Relaxed structures: MoSeTe

The amount of As in MoSeTe was varied, by putting it in place of one Te atom (site 1 of 2) in cells of 24 and 12 atoms. In each cell the atoms and the lattice relaxed.

MoSeTe (Pmn21), relaxed in r2SCAN+D3(BJ) (VASP):
{"group": "Pmn2_1", "cell": {"a": 3.39, "b": 6.135, "c": 13.391}, "sites": [["Mo", "2a", 0, 0.0292, 0.0082], ["Mo", "2a", 0, 0.6013, 0.494], ["Se", "2a", 0, 0.2074, 0.4057], ["Se", "2a", 0, 0.2982, 0.8641], ["Te", "2a", 0, 0.6434, 0.1173], ["Te", "2a", 0, 0.8621, 0.6559]]}

MoSeTe (Pmn21), relaxed in PBE+D3(BJ) (VASP):
{"group": "Pmn2_1", "cell": {"a": 3.372, "b": 6.144, "c": 12.771}, "sites": [["Mo", "2a", 0, 0.0233, 0.008], ["Mo", "2a", 0, 0.6054, 0.4933], ["Se", "2a", 0, 0.2151, 0.4023], ["Se", "2a", 0, 0.2909, 0.8564], ["Te", "2a", 0, 0.6386, 0.1213], ["Te", "2a", 0, 0.8639, 0.6639]]}

MoSeTe (Pmn21), relaxed in LDA (CP2K):
{"group": "Pmn2_1", "cell": {"a": 3.371, "b": 6.109, "c": 12.946}, "sites": [["Mo", "2a", 0, 0.0289, 0.0077], ["Mo", "2a", 0, 0.602, 0.4932], ["Se", "2a", 0, 0.2095, 0.4049], ["Se", "2a", 0, 0.2957, 0.8594], ["Te", "2a", 0, 0.6425, 0.1188], ["Te", "2a", 0, 0.8612, 0.6614]]}

As substituting for Te (site 1 of 2) in MoSeTe (Pmn21), 12.5% As, relaxed in r2SCAN+D3(BJ) (VASP):
24
Lattice="6.7635 0 0 3.3817 -6.148 -0.0421 -3.3817 -0.0851 -13.0482" pbc="T T T"
Mo 0 -6.042 -12.993
Mo 3.382 -6.043 -12.995
Te 0 -2.28 -11.522
Te 3.382 -2.282 -11.52
Te 1.69 -5.384 -11.006
Te 5.073 -5.384 -11.006
Se 1.691 -1.881 -8.339
Se 5.073 -1.881 -8.339
Se 3.382 -4.905 -7.784
Se 6.763 -4.915 -7.745
Mo 0 -2.493 -6.6
Mo 3.382 -2.493 -6.598
Mo 1.653 -0.242 -6.398
Mo 5.111 -0.242 -6.398
Te 1.7 -4.016 -4.976
Te 5.064 -4.016 -4.976
As 0 -0.892 -4.604
Te 3.382 -0.897 -4.436
Se 3.382 -4.303 -1.86
Se 6.763 -4.295 -1.858
Se 1.685 -1.258 -1.267
Se 5.079 -1.258 -1.267
Mo 5.071 -3.688 -0.116
Mo 8.456 -3.688 -0.116

As substituting for Te (site 1 of 2) in MoSeTe (Pmn21), 12.5% As, relaxed in PBE+D3(BJ) (VASP):
24
Lattice="6.7154 0 0 3.3577 -6.1379 -0.004 -3.3577 -0.0072 -12.6141" pbc="T T T"
Mo 0 -6.016 -12.528
Mo 3.358 -6.016 -12.531
Te 0 -2.24 -11.088
Te 3.358 -2.244 -11.085
Te 1.678 -5.322 -10.532
Te 5.037 -5.322 -10.532
Se 1.678 -1.779 -8.122
Se 5.037 -1.779 -8.122
Se 3.358 -4.799 -7.529
Se 6.715 -4.809 -7.497
Mo 0 -2.401 -6.373
Mo 3.358 -2.402 -6.372
Mo 1.643 -0.144 -6.169
Mo 5.072 -0.144 -6.169
Te 1.683 -3.911 -4.743
Te 5.032 -3.911 -4.743
As 0 -0.81 -4.351
Te 3.358 -0.818 -4.197
Se 3.358 -4.381 -1.854
Se 6.715 -4.362 -1.848
Se 1.67 -1.333 -1.271
Se 5.046 -1.333 -1.271
Mo 5.034 -3.731 -0.103
Mo 8.397 -3.731 -0.103

As substituting for Te (site 1 of 2) in MoSeTe (Pmn21), 12.5% As, relaxed in LDA (CP2K):
24
Lattice="6.7029 0 0 3.3515 -6.1043 -0.2565 -3.3515 -0.5417 -12.7579" pbc="T T T"
Mo 0 -6.205 -12.927
Mo 3.351 -6.201 -12.936
Te 0 -2.512 -11.345
Te 3.351 -2.519 -11.334
Te 1.677 -5.609 -10.912
Te 5.026 -5.609 -10.912
Se 1.673 -2.276 -8.239
Se 5.03 -2.276 -8.239
Se 3.351 -5.285 -7.781
Se 6.703 -5.303 -7.738
Mo 0 -2.952 -6.525
Mo 3.351 -2.945 -6.526
Mo 1.631 -0.719 -6.253
Mo 5.072 -0.719 -6.253
Te 1.69 -4.532 -4.965
Te 5.013 -4.532 -4.965
As 0 -1.419 -4.479
Te 3.351 -1.412 -4.309
Se 3.351 -3.98 -2.02
Se 6.703 -3.949 -2.031
Se 1.667 -0.955 -1.316
Se 5.036 -0.955 -1.316
Mo 5.03 -3.395 -0.27
Mo 8.376 -3.395 -0.27

As substituting for Te (site 1 of 2) in MoSeTe (Pmn21), 25% As, relaxed in r2SCAN+D3(BJ) (VASP):
12
Lattice="3.3669 0 0 0 6.158 0.3222 0 0.6503 12.7649" pbc="T T T"
Mo 0 0.465 0.05
Te 0 4.177 1.698
Te 1.683 1.042 2.069
Se 1.683 4.433 4.881
Se 0 1.402 5.314
Mo 0 3.758 6.597
Mo 1.683 6.008 6.875
Te 1.683 2.137 8.129
As 0 5.316 8.61
Se 0 2.871 10.999
Se 1.683 5.888 11.696
Mo 1.683 3.412 12.761

As substituting for Te (site 1 of 2) in MoSeTe (Pmn21), 25% As, relaxed in PBE+D3(BJ) (VASP):
12
Lattice="3.3309 0 0 0 6.1397 0.3369 0 0.6957 12.446" pbc="T T T"
Mo 0 0.456 0.061
Te 0 4.166 1.718
Te 1.665 1.046 2.099
Se 1.665 4.462 4.702
Se 0 1.444 5.139
Mo 0 3.767 6.429
Mo 1.665 6.018 6.717
Te 1.665 2.138 7.963
As 0 5.316 8.484
Se 0 2.901 10.676
Se 1.665 5.905 11.382
Mo 1.665 3.455 12.455

As substituting for Te (site 1 of 2) in MoSeTe (Pmn21), 25% As, relaxed in LDA (CP2K):
12
Lattice="3.3299 0 0 0 6.1034 0.3281 0 0.6683 12.5447" pbc="T T T"
Mo 0 0.482 0.041
Te 0 4.162 1.688
Te 1.665 1.052 2.076
Se 1.665 4.399 4.774
Se 0 1.395 5.217
Mo 0 3.716 6.485
Mo 1.665 5.945 6.774
Te 1.665 2.1 8.021
As 0 5.252 8.516
Se 0 2.891 10.77
Se 1.665 5.869 11.476
Mo 1.665 3.428 12.533
